Monoclinic Ni2BC from first principles

Ni2BC was derived from NiB (Cmcm) by making a 1 + 1 superlattice of B and C (001) planes, then rearranging the C and B atoms into a pattern of space group Cc.

Structure relaxed by r2SCAN in our DFT code. Also run on that structure: the hybrid HSE06 (our DFT code). Relaxed separately: PBEsol (our DFT code).

Computing times, on virtual CPUs of a shared AMD EPYC server
Method | k-points | One run
r2SCAN (our DFT code) | 8×8×6 | 3.9 min on 1 CPU
r2SCAN (VASP) | 8×8×6 | not given
PBEsol (our DFT code) | 8×8×6 | 2.9 min on 1 CPU
OFR2 (VASP) | 8×8×6 | not given
r2SCAN (our DFT code, second run) | 8×8×6 | 2.1 min on 1 CPU
HSE06 (our DFT code) | 8×8×6 | 2.2 min on 12 CPUs
One run is the wall time to compute the 16-atom cell from scratch, at fixed geometry with those k-points, plus any analysis of its bands, orbitals and charges, which differs between methods.

The properties listed below are for a state with no moment on Ni. The formation energy's elemental references include diamond-cubic C. HSE06 tends to make a metal's bands too wide and its moments too large, so a GGA is often nearer to measurement. The density of states is a broadened average over interpolated bands, and can be 20% or more from the value at the Fermi level itself.

{"space_group": "Cc (No. 9)", "abc_angstrom": [7.736, 5.583, 6.585], "angles": [90, 115.02, 90], "sites": [["C", "4a", 0.0678, 0.0109, 0.2213], ["B", "4a", 0.0664, 0.5313, 0.2194], ["C", "4a", 0.1686, 0.2175, 0.7748], ["B", "4a", 0.1828, 0.2553, 0.2824], ["Ni", "4a", 0.2883, 0.494, 0.0828], ["Ni", "4a", 0.2692, 0.0111, 0.0701], ["Ni", "4a", 0.4553, 0.2241, 0.8967], ["Ni", "4a", 0.4696, 0.2377, 0.4366]]}

Property | Method and value
Formation energy (eV/atom) | r2SCAN gives 0.186, PBEsol gives 0.141
Volume per atom (Å³) | r2SCAN gives 8.05, PBEsol gives 7.94
Density of states within 0.4 eV of E_F (states/eV per atom) | r2SCAN gives 0.44, HSE06 gives 0.28, PBEsol gives 0.47

It has no band gap in r2SCAN, and the states at the Fermi level are mainly Ni d. It has none in HSE06 either.

At 0 K, PBEsol finds no imaginary vibration at the zone centre. In r2SCAN another ordering, of space group P-1, lies 30 meV/atom lower.